Computed properties of NaAcPb2S4 (Cccm)

This crystal was modelled from NaAcPb2S4 (I4/mmm) by rearranging the Na and Pb atoms into a pattern of space group Cccm.

How was it computed?
We optimised the atoms and lattice with plane-wave HSE06 in VASP, keeping the symmetry. For comparison we relaxed it with r2SCAN (VASP) and the machine-learned potential PET-OMat-S+D3(BJ).

Computing times, on virtual CPUs of a shared AMD EPYC server
Method | k-points | One run
HSE06 (VASP) | 2×2×2 | 9.9 min on 16 CPUs
r2SCAN (VASP) | 4×4×3 | 3.8 min on 6 CPUs
r2SCANh (VASP) | 2×2×2 | 4.1 min on 16 CPUs
PET-OMat-S+D3(BJ) | n/a | under 1 s on 1 CPU
One run is the wall time to compute the 16-atom cell from scratch, at fixed geometry with those k-points, plus any analysis of its bands, orbitals and charges, which differs between methods. Semilocal runs correct the energies, forces and stresses of HSE06 (VASP) for a coarse k-mesh, and a single run's time leaves them out.

Spin-orbit coupling is left out of the properties listed below, though the crystal holds Ac and Pb. The formation energy's elemental references include the S8 molecule. The HSE06 k-mesh is coarse, which can put its gap about 0.05 eV off.

What does the calculation predict?
Band gap (eV): HSE06 gives 2.12, r2SCAN gives 1.81
Formation energy (eV/atom): HSE06 gives −1.265, r2SCAN gives −1.391, PET-OMat-S+D3(BJ) gives −1.244
Volume per atom (Å³): HSE06 gives 26.79, r2SCAN gives 26.88, PET-OMat-S+D3(BJ) gives 25.92
Bulk modulus (GPa): PET-OMat-S+D3(BJ) gives 54

In HSE06 the gap is indirect; the valence edge is mainly S p and Pb s; the conduction edge is mainly Pb p.

What is known of its stability?
At 0 K, PET-OMat-S+D3(BJ) finds no imaginary vibration at the zone centre. In HSE06 another ordering, of space group Fmmm, lies 24 meV/atom lower.

Where are the atoms?
data_NaAcPb2S4
_symmetry_space_group_name_H-M 'Cccm'
_symmetry_Int_Tables_number 66
_cell_length_a 8.501
_cell_length_b 11.876
_cell_length_c 8.493
_cell_angle_alpha 90
_cell_angle_beta 90
_cell_angle_gamma 90
loop_
_atom_site_label
_atom_site_fract_x
_atom_site_fract_y
_atom_site_fract_z
Pb1 0.25 0.25 0
S1 0 0.2481 0.25
S2 0.248 0.5024 0
Na1 0 0 0.25
Pb2 0 0.5 0.25
Ac1 0.25 0.75 0